Relaxed structures: Bi8SeS5

In Bi8SeS5, every Bi atom was replaced by P, As or Sb. Each began in the structure of Bi8SeS5, and the atoms and the lattice relaxed within its symmetry.

Bi8SeS5 (C2/m), relaxed in r2SCAN+D3(BJ) (VASP):
{"group": "C2/m", "cell": {"a": 26.746, "b": 4.184, "c": 7.234, "beta": 95.07}, "sites": [["Bi", "4i", 0.0675, 0.5, 0.8593], ["Bi", "4i", 0.0694, 0, 0.3529], ["Bi", "4i", 0.2166, 0, 0.0712], ["Bi", "4i", 0.2169, 0.5, 0.5728], ["S", "2a", 0, 0, 0], ["S", "4i", 0.1184, 0, 0.7079], ["S", "4i", 0.1206, 0.5, 0.206], ["Se", "2d", 0, 0.5, 0.5]]}

P8SeS5 (C2/m), unstable to distortion according to a learned potential, relaxed in rev-vdW-DF2 (VASP):
{"group": "C2/m", "cell": {"a": 25.724, "b": 3.442, "c": 5.967, "beta": 94.13}, "sites": [["P", "4i", 0.0613, 0.5, 0.8558], ["P", "4i", 0.069, 0, 0.3553], ["P", "4i", 0.2264, 0, 0.0748], ["P", "4i", 0.2268, 0.5, 0.5772], ["S", "2a", 0, 0, 0], ["S", "4i", 0.1141, 0, 0.7036], ["S", "4i", 0.1199, 0.5, 0.2104], ["Se", "2d", 0, 0.5, 0.5]]}

As8SeS5 (C2/m), unstable to distortion according to a learned potential, relaxed in rev-vdW-DF2 (VASP) (doubtful: it relaxed to a cell whose proportions differ from the given one's by over 8%):
{"group": "C2/m", "cell": {"a": 24.952, "b": 3.714, "c": 6.418, "beta": 94.78}, "sites": [["As", "4i", 0.068, 0.5, 0.8595], ["As", "4i", 0.0705, 0, 0.3534], ["As", "4i", 0.2228, 0, 0.0743], ["As", "4i", 0.2228, 0.5, 0.5746], ["S", "2a", 0, 0, 0], ["S", "4i", 0.1222, 0, 0.7083], ["S", "4i", 0.1248, 0.5, 0.2069], ["Se", "2d", 0, 0.5, 0.5]]}

Sb8SeS5 (C2/m), relaxed in rev-vdW-DF2 (VASP):
{"group": "C2/m", "cell": {"a": 25.744, "b": 4.083, "c": 7.065, "beta": 95.13}, "sites": [["S", "2a", 0, 0, 0], ["S", "4i", 0.1223, 0, 0.7088], ["S", "4i", 0.1247, 0.5, 0.207], ["Sb", "4i", 0.0685, 0.5, 0.8596], ["Sb", "4i", 0.0707, 0, 0.3528], ["Sb", "4i", 0.2177, 0, 0.0721], ["Sb", "4i", 0.2179, 0.5, 0.5733], ["Se", "2d", 0, 0.5, 0.5]]}

Sb8SeS5 (C2/m), held on the lattice of Bi8SeS5, relaxed in r2SCAN+D3(BJ) (VASP):
{"group": "C2/m", "cell": {"a": 26.753, "b": 4.184, "c": 7.233, "beta": 95.07}, "sites": [["S", "2a", 0, 0, 0], ["S", "4i", 0.1139, 0, 0.7061], ["S", "4i", 0.1159, 0.5, 0.2038], ["Sb", "4i", 0.0651, 0.5, 0.8585], ["Sb", "4i", 0.0669, 0, 0.3525], ["Sb", "4i", 0.2203, 0, 0.0733], ["Sb", "4i", 0.2203, 0.5, 0.5738], ["Se", "2d", 0, 0.5, 0.5]]}

Sb8SeS5 (C2/m), held on the lattice of Bi8SeS5, relaxed in rev-vdW-DF2 (VASP):
{"group": "C2/m", "cell": {"a": 26.291, "b": 4.224, "c": 7.271, "beta": 95.07}, "sites": [["S", "2a", 0, 0, 0], ["S", "4i", 0.1175, 0, 0.7072], ["S", "4i", 0.1195, 0.5, 0.2049], ["Sb", "4i", 0.0668, 0.5, 0.8591], ["Sb", "4i", 0.0685, 0, 0.3527], ["Sb", "4i", 0.2192, 0, 0.0728], ["Sb", "4i", 0.2193, 0.5, 0.5735], ["Se", "2d", 0, 0.5, 0.5]]}
